Computed properties of SrMgZn2H7F (Amm2)

This crystal was built from SrMgZn2F8 (Cmmm) by replacing 87.5% of the F by H in an ordered pattern.

How was it computed?
We optimised the atoms and lattice with plane-wave HSE06 in our DFT code, keeping the symmetry. We then ran mBEEF (VASP) on the result. For comparison we relaxed it with r2SCAN (our DFT code) and the machine-learned potential PET-MAD-S 1.6+D3(BJ).

Computing times, on virtual CPUs of a shared AMD EPYC server
Method | k-points | One run
HSE06 (our DFT code) | 5×5×4 | 41 s on 2 CPUs
r2SCAN (our DFT code) | 5×5×4 | 42 s on 1 CPU
mBEEF (VASP) | 5×5×4 | not given
GLLB-SC (GPAW) | 5×5×4 | not given
PET-MAD-S 1.6+D3(BJ) | n/a | under 1 s on 1 CPU
One run is the wall time to compute the 12-atom cell from scratch, at fixed geometry with those k-points, plus any analysis of its bands, orbitals and charges, which differs between methods.

A machine-learned potential finds that this structure, once disturbed, distorts and gains at least 93 meV per atom. mBEEF is a meta-GGA that was fitted to molecules, solids and adsorption together. mBEEF typically makes a semiconductor's gap 0.5 eV too narrow.

What does the calculation predict?
Property | HSE06 | r2SCAN | PET-MAD-S 1.6+D3(BJ) | mBEEF
Band gap (eV) | 1.58 | 0.87 | n/a | 1.18
Formation energy (eV/atom) | −0.434 | −0.479 | −0.489 | n/a
Volume per atom (Å³) | 11.31 | 11.08 | 10.77 | n/a
Harmonic-mean electron mass (m_e) | n/a | 0.375 | n/a | 0.399
Harmonic-mean hole mass (m_e) | n/a | 0.66 | n/a | 0.73

In HSE06 the gap is indirect. PBEsol in our DFT code disagrees on the band gap, giving 0.12 eV.

What is known of its stability?
At 0 K, HSE06 finds it unstable, with imaginary vibration at the zone centre (down to 236i cm⁻¹).

Where are the atoms?
Orthorhombic, Amm2 (No. 38), with a = 6.613 Å, b = 5.876 Å, c = 6.988 Å
H 2a (0, 0, 0.621), 2a (0, 0, 0.307), 2b (1/2, 0, 0.314), 8f (0.281, 0.225, 0.021)
F 2b (1/2, 0, 0.752)
Mg 2b (1/2, 0, 0.022)
Zn 4c (0.256, 0, 0.475)
Sr 2a (0, 0, 0.950)

Sr has 6 H at 2.29 to 2.50 Å; Mg has 1 F at 1.89 and 5 H at 1.96 to 2.04 Å; Zn has 5 H at 1.65 to 2.06 Å.